Relaxed structures: Li2CuSn

In Li2CuSn, every Sn atom was replaced by Ge, Sb or Pb. Each began in the structure of Li2CuSn, and the atoms and the lattice relaxed within its symmetry.

Li2CuSn (F-43m), relaxed in rVV10 (VASP):
{"group": "F-43m", "cell": {"a": 6.355}, "sites": [["Cu", "4d", 0.25, 0.25, 0.75], ["Li", "4b", 0, 0, 0.5], ["Li", "4c", 0.25, 0.25, 0.25], ["Sn", "4a", 0, 0, 0]]}

Li2CuGe (F-43m), relaxed in PBEsol (Quantum ESPRESSO):
{"group": "F-43m", "cell": {"a": 5.883}, "sites": [["Cu", "4d", 0.25, 0.25, 0.75], ["Ge", "4a", 0, 0, 0], ["Li", "4b", 0, 0, 0.5], ["Li", "4c", 0.25, 0.25, 0.25]]}

Li2CuGe (F-43m), relaxed in rVV10 (VASP):
{"group": "F-43m", "cell": {"a": 6.028}, "sites": [["Cu", "4d", 0.25, 0.25, 0.75], ["Ge", "4a", 0, 0, 0], ["Li", "4b", 0, 0, 0.5], ["Li", "4c", 0.25, 0.25, 0.25]]}

Li2CuGe (F-43m), relaxed in LDA (SIESTA):
{"group": "F-43m", "cell": {"a": 5.833}, "sites": [["Cu", "4d", 0.25, 0.25, 0.75], ["Ge", "4a", 0, 0, 0], ["Li", "4b", 0, 0, 0.5], ["Li", "4c", 0.25, 0.25, 0.25]]}

Li2CuSb (F-43m), relaxed in rVV10 (VASP):
{"group": "F-43m", "cell": {"a": 6.402}, "sites": [["Cu", "4d", 0.25, 0.25, 0.75], ["Li", "4b", 0, 0, 0.5], ["Li", "4c", 0.25, 0.25, 0.25], ["Sb", "4a", 0, 0, 0]]}

Li2CuSb (F-43m), relaxed in LDA (SIESTA):
{"group": "F-43m", "cell": {"a": 6.197}, "sites": [["Cu", "4d", 0.25, 0.25, 0.75], ["Li", "4b", 0, 0, 0.5], ["Li", "4c", 0.25, 0.25, 0.25], ["Sb", "4a", 0, 0, 0]]}

Li2CuPb (F-43m), relaxed in rVV10 (VASP):
{"group": "F-43m", "cell": {"a": 6.523}, "sites": [["Cu", "4d", 0.25, 0.25, 0.75], ["Li", "4b", 0, 0, 0.5], ["Li", "4c", 0.25, 0.25, 0.25], ["Pb", "4a", 0, 0, 0]]}

Li2CuPb (F-43m), relaxed in r2SCAN (GPAW):
{"group": "F-43m", "cell": {"a": 6.401}, "sites": [["Cu", "4d", 0.25, 0.25, 0.75], ["Li", "4b", 0, 0, 0.5], ["Li", "4c", 0.25, 0.25, 0.25], ["Pb", "4a", 0, 0, 0]]}

Li2CuPb (F-43m), relaxed in LDA (SIESTA):
{"group": "F-43m", "cell": {"a": 6.293}, "sites": [["Cu", "4d", 0.25, 0.25, 0.75], ["Li", "4b", 0, 0, 0.5], ["Li", "4c", 0.25, 0.25, 0.25], ["Pb", "4a", 0, 0, 0]]}

Li2CuPb (F-43m), held on the lattice of Li2CuSn, relaxed in PBEsol (Quantum ESPRESSO):
{"group": "F-43m", "cell": {"a": 6.215}, "sites": [["Cu", "4d", 0.25, 0.25, 0.75], ["Li", "4b", 0, 0, 0.5], ["Li", "4c", 0.25, 0.25, 0.25], ["Pb", "4a", 0, 0, 0]]}

Li2CuPb (F-43m), held on the lattice of Li2CuSn, relaxed in rVV10 (VASP):
{"group": "F-43m", "cell": {"a": 6.358}, "sites": [["Cu", "4d", 0.25, 0.25, 0.75], ["Li", "4b", 0, 0, 0.5], ["Li", "4c", 0.25, 0.25, 0.25], ["Pb", "4a", 0, 0, 0]]}

Li2CuPb (F-43m), held on the lattice of Li2CuSn, relaxed in LDA (SIESTA):
{"group": "F-43m", "cell": {"a": 6.149}, "sites": [["Cu", "4d", 0.25, 0.25, 0.75], ["Li", "4b", 0, 0, 0.5], ["Li", "4c", 0.25, 0.25, 0.25], ["Pb", "4a", 0, 0, 0]]}
